Trigonal Li2CaMn3O8 from first principles

This crystal was modelled from Li2MgMn3O8 (R-3m) by replacing Mg by Ca.

Method
The geometry is from PBE (420 eV cutoff) under symmetry constraints. Single-point runs followed with the hybrid HSE06. Values from the machine-learned potential SevenNet-l3i5 and r2SCAN follow a separate relaxation.

Computing times, on virtual CPUs of a shared Intel Xeon (Granite Rapids) server
Method | k-points | One run
PBE | 7×7×7 | 86 s on 1 CPU
r2SCAN | 7×7×7 | 2.5 min on 2 CPUs
HSE06 | 4×4×4 | 5.4 min on 2 CPUs
SevenNet-l3i5 | n/a | under 1 s on 1 CPU
One run is the wall time to compute the 14-atom cell from scratch, at fixed geometry with those k-points, plus any analysis of its bands, orbitals and charges, which differs between methods.

The formation energy's elemental references include antiferromagnetic fcc Mn. Bulk Li2CaMn3O8 was computed with parallel spins. At its relaxed geometry under PBE, the lower of two antiparallel starts ends within 15 meV per magnetic atom, so the true order is left open.

Structure
Trigonal, R-3m (No. 166, hexagonal axes), with a = 5.804 Å, c = 16.716 Å
Li 6c (0, 0, 0.0835)
O 6c (0, 0, 0.2733), 18h (0.1804, 0.3607, 0.0619)
Ca 3b (0, 0, 1/2)
Mn 9e (0, 1/2, 0)

Li has 3 O at 1.85 Å; Ca has 6 O at 2.33 Å; Mn has 6 O at 1.91 to 1.95 Å.

Properties
Property | Method and value
Band gap (eV) | PBE gives 0.94, HSE06 gives 3.43
Formation energy (eV/atom) | PBE gives −2.041
Spin moment per atom (μB) | PBE gives 0.64, HSE06 gives 0.64, r2SCAN gives 0.64
Volume per atom (Å³) | PBE gives 11.61, SevenNet-l3i5 gives 11.98, r2SCAN gives 11.28
Bulk modulus (GPa) | SevenNet-l3i5 gives 80
Harmonic-mean electron mass (m_e) | PBE gives 1.409
Highest TO phonon at Γ (cm⁻¹) | PBE gives 628, SevenNet-l3i5 gives 606

In PBE the valence edge is mainly Mn d and O p; the conduction edge is mainly Mn d.

Stability
At 0 K, PBE finds no imaginary vibration at the zone centre.